Computed properties of Zr2Pb2CGe3 (Pmm2)

Zr2Pb2CGe3 was derived from Sn2Si2CGe3 (Pmm2; itself made from SiGe by substitution) by replacing Si by Pb, then replacing Sn by Zr.

How was it computed?
The geometry is from r2SCAN (our DFT code, 500 eV cutoff) under symmetry constraints. Values from the hybrid HSE06 (our DFT code) and PBEsol (our DFT code) follow a separate relaxation.

Computing times, on virtual CPUs of a shared AMD EPYC server
Method | k-points | One run
r2SCAN (our DFT code) | 10×9×3 | 1.8 min on 1 CPU
PBEsol (our DFT code) | 10×9×3 | 69 s on 1 CPU
MS2 (VASP) | 10×9×3 | not given
TASK (VASP) | 10×9×3 | not given
HSE06 (our DFT code) | 8×7×3 | 78 s on 6 CPUs
One run is the wall time to compute the 8-atom cell from scratch, at fixed geometry with those k-points, plus any analysis of its bands, orbitals and charges, which differs between methods.

The cell's proportions changed by 42% as it relaxed. A machine-learned potential finds that this structure, once disturbed, distorts and gains at least 340 meV per atom. The formation energy's elemental references include diamond-cubic C. HSE06 tends to make a metal's bands too wide and its moments too large, so a GGA is often nearer to measurement. The density of states is a broadened average over interpolated bands, and can be 20% or more from the value at the Fermi level itself.

Where are the atoms?
The crystal is orthorhombic (Pmm2). Its primitive cell in extended XYZ format, in Å:
8
Lattice="3.3899 0 0 0 4.5907 0 0 0 13.5386" pbc="T T T"
C 1.695 0 11.919
Pb 1.695 2.295 10.867
Pb 1.695 2.295 3.346
Ge 0 2.295 8.467
Ge 1.695 0 4.933
Ge 0 2.295 1.084
Zr 0 0 13.153
Zr 0 0 7.154

What is known of its stability?
At 0 K, r2SCAN finds it unstable, with imaginary vibration at the zone centre (down to 101i cm⁻¹). In r2SCAN it is unstable against its elements.

What does the calculation predict?
Method | Formation energy (eV/atom) | Volume per atom (Å³) | Density of states at E_F (states/eV per atom) | Highest phonon at Γ (cm⁻¹)
r2SCAN | 0.394 | 26.34 | 0.51 | 570
HSE06 | 0.461 | 26.11 | 0.39 | 581
PBEsol | 0.459 | 25.51 | 0.57 | 587

It has no band gap in r2SCAN, and the states at the Fermi level are mainly Zr d and Ge p. It has none in HSE06 either. The machine-learned potential MACE-MPA-0 has no result, as it relaxes the crystal to another structure.